Relaxed structures: HGaO2

In HGaO2, every Ga atom was replaced by Al, Sc or Y. Each began in the structure of HGaO2, and the atoms and the lattice relaxed within its symmetry.

HAlO2 (Pnma), relaxed in PBEsol (VASP):
{"group": "Pnma", "cell": {"a": 9.412, "b": 2.847, "c": 4.362}, "sites": [["Al", "4c", 0.1412, 0.75, 0.9482], ["H", "4c", 0.0966, 0.25, 0.4179], ["O", "4c", 0.0562, 0.25, 0.1967], ["O", "4c", 0.1955, 0.25, 0.696]]}

HAlO2 (Pnma), relaxed in rSCAN (VASP):
{"group": "Pnma", "cell": {"a": 9.38, "b": 2.836, "c": 4.373}, "sites": [["Al", "4c", 0.1432, 0.75, 0.9514], ["H", "4c", 0.0909, 0.25, 0.4122], ["O", "4c", 0.0545, 0.25, 0.1967], ["O", "4c", 0.1978, 0.25, 0.7055]]}

HScO2 (Pnma), relaxed in PBEsol (VASP):
{"group": "Pnma", "cell": {"a": 10.218, "b": 3.201, "c": 4.727}, "sites": [["H", "4c", 0.098, 0.25, 0.3889], ["O", "4c", 0.0619, 0.25, 0.1885], ["O", "4c", 0.1915, 0.25, 0.6703], ["Sc", "4c", 0.1428, 0.75, 0.9219]]}

HScO2 (Pnma), relaxed in rSCAN (VASP):
{"group": "Pnma", "cell": {"a": 10.288, "b": 3.214, "c": 4.758}, "sites": [["H", "4c", 0.0929, 0.25, 0.3858], ["O", "4c", 0.0601, 0.25, 0.1904], ["O", "4c", 0.1938, 0.25, 0.6799], ["Sc", "4c", 0.1443, 0.75, 0.9263]]}

HYO2 (Pnma), relaxed in PBEsol (VASP):
{"group": "Pnma", "cell": {"a": 10.738, "b": 3.5, "c": 4.979}, "sites": [["H", "4c", 0.1047, 0.25, 0.3622], ["O", "4c", 0.0705, 0.25, 0.1709], ["O", "4c", 0.1864, 0.25, 0.6385], ["Y", "4c", 0.1427, 0.75, 0.8917]]}

HYO2 (Pnma), relaxed in rSCAN (VASP):
{"group": "Pnma", "cell": {"a": 10.848, "b": 3.515, "c": 5.012}, "sites": [["H", "4c", 0.1003, 0.25, 0.3602], ["O", "4c", 0.0683, 0.25, 0.1747], ["O", "4c", 0.1889, 0.25, 0.6488], ["Y", "4c", 0.144, 0.75, 0.897]]}

HAlO2 (Pnma), held on the lattice of HGaO2, relaxed in PBEsol (VASP):
{"group": "Pnma", "cell": {"a": 9.8, "b": 2.975, "c": 4.473}, "sites": [["Al", "4c", 0.1449, 0.75, 0.95], ["H", "4c", 0.0916, 0.25, 0.4015], ["O", "4c", 0.0562, 0.25, 0.1881], ["O", "4c", 0.1987, 0.25, 0.7078]]}

HAlO2 (Pnma), held on the lattice of HGaO2, relaxed in rSCAN (VASP):
{"group": "Pnma", "cell": {"a": 9.776, "b": 2.973, "c": 4.504}, "sites": [["Al", "4c", 0.1476, 0.75, 0.9585], ["H", "4c", 0.0831, 0.25, 0.3983], ["O", "4c", 0.0531, 0.25, 0.1894], ["O", "4c", 0.2028, 0.25, 0.7259]]}
